Relaxed structures: GaAlO3

In GaAlO3, one O atom in 24 (site 1 of 2) was replaced by N, P or Cl. All runs used one cell of 40 atoms, in which the atoms and the lattice relaxed.

N substituting for O (site 1 of 2) in GaAlO3 (R32), 1 in 24, spin-polarized, relaxed in PBEsol (VASP):
{"group": "C2", "cell": {"a": 10.511, "b": 9.834, "c": 7.147, "beta": 95.17}, "sites": [["Al", "4c", 0.102, 0.5, 0.3954], ["Al", "4c", 0.1065, 0.9965, 0.4037], ["Al", "4c", 0.1462, 0.2503, 0.1039], ["Al", "4c", 0.147, 0.7504, 0.1021], ["Ga", "4c", 0.1044, 0.9994, 0.8913], ["Ga", "4c", 0.1056, 0.5007, 0.897], ["Ga", "4c", 0.1446, 0.2522, 0.6049], ["Ga", "4c", 0.146, 0.7467, 0.6044], ["N", "2b", 0, 0.1513, 0.5], ["O", "2a", 0, 0.3421, 0], ["O", "2a", 0, 0.8437, 0], ["O", "2b", 0, 0.6469, 0.5], ["O", "4c", 0.0732, 0.4289, 0.6484], ["O", "4c", 0.0734, 0.9224, 0.6467], ["O", "4c", 0.0765, 0.0809, 0.1664], ["O", "4c", 0.0791, 0.5801, 0.1567], ["O", "4c", 0.1721, 0.331, 0.34], ["O", "4c", 0.1727, 0.8278, 0.3418], ["O", "4c", 0.1763, 0.1762, 0.856], ["O", "4c", 0.1774, 0.6767, 0.8539], ["O", "4c", 0.2472, 0.5901, 0.4993], ["O", "4c", 0.2488, 0.8977, 0.001]]}

P substituting for O (site 1 of 2) in GaAlO3 (R32), 1 in 24, spin-polarized, relaxed in PBEsol (VASP):
{"group": "C2", "cell": {"a": 10.612, "b": 9.993, "c": 7.242, "beta": 94.82}, "sites": [["Al", "4c", 0.1008, 0.5011, 0.3898], ["Al", "4c", 0.1138, 0.9873, 0.4008], ["Al", "4c", 0.1445, 0.749, 0.0901], ["Al", "4c", 0.145, 0.2482, 0.1079], ["Ga", "4c", 0.1037, 0.9984, 0.8871], ["Ga", "4c", 0.1077, 0.5023, 0.9047], ["Ga", "4c", 0.1481, 0.7404, 0.6063], ["Ga", "4c", 0.1559, 0.2724, 0.639], ["O", "2a", 0, 0.3403, 0], ["O", "2a", 0, 0.8418, 0], ["O", "2b", 0, 0.6486, 0.5], ["O", "4c", 0.0727, 0.4397, 0.6564], ["O", "4c", 0.0757, 0.9163, 0.6451], ["O", "4c", 0.0776, 0.0749, 0.1629], ["O", "4c", 0.0798, 0.5814, 0.1526], ["O", "4c", 0.1715, 0.8234, 0.3328], ["O", "4c", 0.1734, 0.334, 0.3363], ["O", "4c", 0.1771, 0.676, 0.8523], ["O", "4c", 0.1798, 0.1752, 0.8686], ["O", "4c", 0.2425, 0.584, 0.5026], ["O", "4c", 0.2479, 0.8971, 0.0005], ["P", "2b", 0, 0.1673, 0.5]]}

Cl substituting for O (site 1 of 2) in GaAlO3 (R32), 1 in 24, relaxed in PBEsol (VASP):
{"group": "C2", "cell": {"a": 10.763, "b": 9.958, "c": 7.197, "beta": 94.85}, "sites": [["Al", "4c", 0.1035, 0.5007, 0.3958], ["Al", "4c", 0.1127, 0.9915, 0.3901], ["Al", "4c", 0.1418, 0.7461, 0.0903], ["Al", "4c", 0.1475, 0.2498, 0.1045], ["Cl", "2b", 0, 0.1672, 0.5], ["Ga", "4c", 0.1053, 0.4958, 0.8992], ["Ga", "4c", 0.1072, 0.0011, 0.8944], ["Ga", "4c", 0.1373, 0.7474, 0.6157], ["Ga", "4c", 0.1733, 0.2667, 0.62], ["O", "2a", 0, 0.3384, 0], ["O", "2a", 0, 0.8403, 0], ["O", "2b", 0, 0.6444, 0.5], ["O", "4c", 0.0724, 0.9287, 0.6427], ["O", "4c", 0.0767, 0.4291, 0.6472], ["O", "4c", 0.0784, 0.5773, 0.1567], ["O", "4c", 0.082, 0.0782, 0.1583], ["O", "4c", 0.1607, 0.8249, 0.3301], ["O", "4c", 0.1756, 0.6733, 0.8549], ["O", "4c", 0.1758, 0.3322, 0.3435], ["O", "4c", 0.1802, 0.1771, 0.8573], ["O", "4c", 0.2479, 0.5908, 0.5009], ["O", "4c", 0.2491, 0.8941, 0.998]]}
